Relaxed structures: NiNbO4

Films of NiNbO4 with (001) faces were cut to different thicknesses. Each has the bulk's composition, and bare surfaces. The in-plane lattice was held at the bulk's, and all atoms relaxed.

The (001) surface of NiNbO4 (P2/c), 5.0 Å film, spin-polarized, relaxed in r2SCAN:
12
Lattice="4.5237 0 0 0 5.4339 0 0 0 17.199" pbc="T T F"
O 0.836 2.504 6.525
O 1.253 5.093 6.662
Ni 2.064 3.568 7.371
Nb 0.296 1.024 7.456
O 2.975 1.981 7.924
O 3.485 4.674 7.97
O 0.813 0.76 9.229
O 1.323 3.453 9.275
Nb 4.002 4.409 9.743
Ni 2.234 1.866 9.828
O 3.045 0.341 10.537
O 3.462 2.93 10.674

The (001) surface of NiNbO4 (P2/c), 5.0 Å film, spin-polarized, relaxed in PBEsol:
12
Lattice="4.4825 0 0 0 5.4485 0 0 0 17.199" pbc="T T F"
O 0.774 2.542 6.547
O 1.284 5.109 6.637
Ni 2.041 3.57 7.355
Nb 0.361 1.006 7.469
O 2.842 1.927 7.885
O 3.483 4.684 7.928
O 0.776 0.765 9.271
O 1.417 3.521 9.314
Nb 3.898 4.442 9.73
Ni 2.217 1.878 9.844
O 2.975 0.339 10.562
O 3.485 2.906 10.652

The (001) surface of NiNbO4 (P2/c), 7.5 Å film, spin-polarized, relaxed in r2SCAN:
18
Lattice="4.5237 0 0 0 5.4339 0 0 0 19.6856" pbc="T T F"
O 0.964 2.437 6.403
O 1.216 5.051 6.645
Ni 2.132 3.545 7.328
Nb 0.335 1.05 7.415
O 3.051 1.947 7.861
O 3.463 4.653 8.145
O 1.062 3.128 9.013
O 0.959 0.575 9.151
Ni 2.093 1.848 9.843
Nb 4.354 4.358 9.843
O 3.226 0.575 10.534
O 3.124 3.128 10.673
O 0.722 4.653 11.541
O 1.134 1.947 11.825
Nb 3.85 1.05 12.271
Ni 2.053 3.545 12.358
O 2.969 5.051 13.04
O 3.221 2.437 13.283

The (001) surface of NiNbO4 (P2/c), 7.5 Å film, spin-polarized, relaxed in PBEsol:
18
Lattice="4.4825 0 0 0 5.4485 0 0 0 19.6856" pbc="T T F"
O 0.939 2.542 6.302
O 1.098 5.128 6.695
Ni 2.049 3.582 7.3
Nb 0.376 1.213 7.425
O 2.96 1.885 7.742
O 3.296 4.501 8.248
O 0.977 3.019 8.941
O 0.956 0.549 9.161
Ni 2.073 1.828 9.843
Nb 4.315 4.448 9.843
O 3.191 0.549 10.525
O 3.169 3.019 10.744
O 0.851 4.501 11.438
O 1.187 1.885 11.944
Nb 3.771 1.213 12.261
Ni 2.098 3.582 12.385
O 3.049 5.128 12.99
O 3.208 2.542 13.384

The (001) surface of NiNbO4 (P2/c), 9.9 Å film, spin-polarized, relaxed in r2SCAN:
24
Lattice="4.5237 0 0 0 5.4339 0 0 0 22.1722" pbc="T T F"
O 0.978 2.658 6.324
O 1.143 5.259 6.648
Ni 2.094 3.734 7.283
Nb 0.382 1.325 7.432
O 3.044 2.076 7.775
O 3.406 4.783 8.133
O 0.993 3.145 8.914
O 1.012 0.641 9.138
Ni 2.12 1.932 9.82
Nb 4.245 4.525 9.771
O 3.29 0.668 10.635
O 3.064 3.31 10.577
O 0.782 4.766 11.537
O 1.008 2.124 11.595
Nb 4.351 0.909 12.401
Ni 1.953 3.502 12.353
O 3.06 4.793 13.034
O 3.079 2.289 13.258
O 0.667 0.651 14.039
O 1.029 3.358 14.397
Nb 3.691 4.109 14.74
Ni 1.978 1.699 14.89
O 2.929 0.175 15.524
O 3.094 2.775 15.848

The (001) surface of NiNbO4 (P2/c), 9.9 Å film, spin-polarized, relaxed in PBEsol:
24
Lattice="4.4825 0 0 0 5.4485 0 0 0 22.1722" pbc="T T F"
O 0.939 2.693 6.312
O 1.103 5.286 6.664
Ni 2.037 3.76 7.279
Nb 0.378 1.361 7.441
O 2.974 2.07 7.755
O 3.326 4.763 8.145
O 0.957 3.135 8.898
O 0.996 0.649 9.146
Ni 2.085 1.952 9.823
Nb 4.188 4.579 9.77
O 3.248 0.684 10.636
O 3.026 3.329 10.571
O 0.787 4.765 11.536
O 1.009 2.119 11.601
Ni 1.95 3.496 12.349
Nb 4.33 0.869 12.402
O 3.039 4.8 13.026
O 3.078 2.314 13.274
O 0.709 0.685 14.028
O 1.061 3.379 14.417
Nb 3.657 4.088 14.732
Ni 1.998 1.689 14.893
O 2.932 0.162 15.508
O 3.096 2.756 15.86
